Relaxed structures: W3MoSSe7

One point defect at a time was put into W3MoSSe7: Se vacancy (site 4 of 7); Se vacancy (site 7 of 7). The perfect cell has 36 atoms. Its lattice was held, and the atoms relaxed.

A neutral Se vacancy (site 4 of 7) in W3MoSSe7 (P3m1), 36-atom cell, relaxed in PBE+D3(BJ) (GPAW):
{"group": "P31m", "cell": {"a": 5.647, "c": 25.361}, "sites": [["Mo", "3c", 0, 0.3333, 0.6278], ["S", "3c", 0, 0.3336, 0.8108], ["Se", "1a", 0, 0, 0.1916], ["Se", "1a", 0, 0, 0.5616], ["Se", "1a", 0, 0, 0.694], ["Se", "2b", "1/3", "2/3", 0.0567], ["Se", "2b", "1/3", "2/3", 0.188], ["Se", "2b", "1/3", "2/3", 0.5616], ["Se", "2b", "1/3", "2/3", 0.694], ["Se", "3c", 0, 0.3325, 0.9381], ["Se", "3c", 0, 0.3333, 0.4427], ["Se", "3c", 0, 0.3335, 0.3093], ["W", "1a", 0, 0, 0.376], ["W", "1a", 0, 0, 0.8708], ["W", "2b", "1/3", "2/3", 0.376], ["W", "2b", "1/3", "2/3", 0.8711], ["W", "3c", 0, 0.3178, 0.1227]]}

A neutral Se vacancy (site 7 of 7) in W3MoSSe7 (P3m1), 36-atom cell, relaxed in PBE+D3(BJ) (GPAW):
{"group": "P31m", "cell": {"a": 5.647, "c": 25.361}, "sites": [["Mo", "1a", 0, 0, 0.6273], ["Mo", "2b", "1/3", "2/3", 0.6271], ["S", "1a", 0, 0, 0.8102], ["S", "2b", "1/3", "2/3", 0.8102], ["Se", "1a", 0, 0, 0.3081], ["Se", "1a", 0, 0, 0.9375], ["Se", "2b", "1/3", "2/3", 0.3116], ["Se", "2b", "1/3", "2/3", 0.4429], ["Se", "2b", "1/3", "2/3", 0.9375], ["Se", "3c", 0, 0.6664, 0.6934], ["Se", "3c", 0, 0.6665, 0.1902], ["Se", "3c", 0, 0.6667, 0.0568], ["Se", "3c", 0, 0.6675, 0.5609], ["W", "1a", 0, 0, 0.1235], ["W", "2b", "1/3", "2/3", 0.1235], ["W", "3c", 0, 0.6667, 0.8704], ["W", "3c", 0, 0.6815, 0.3768]]}
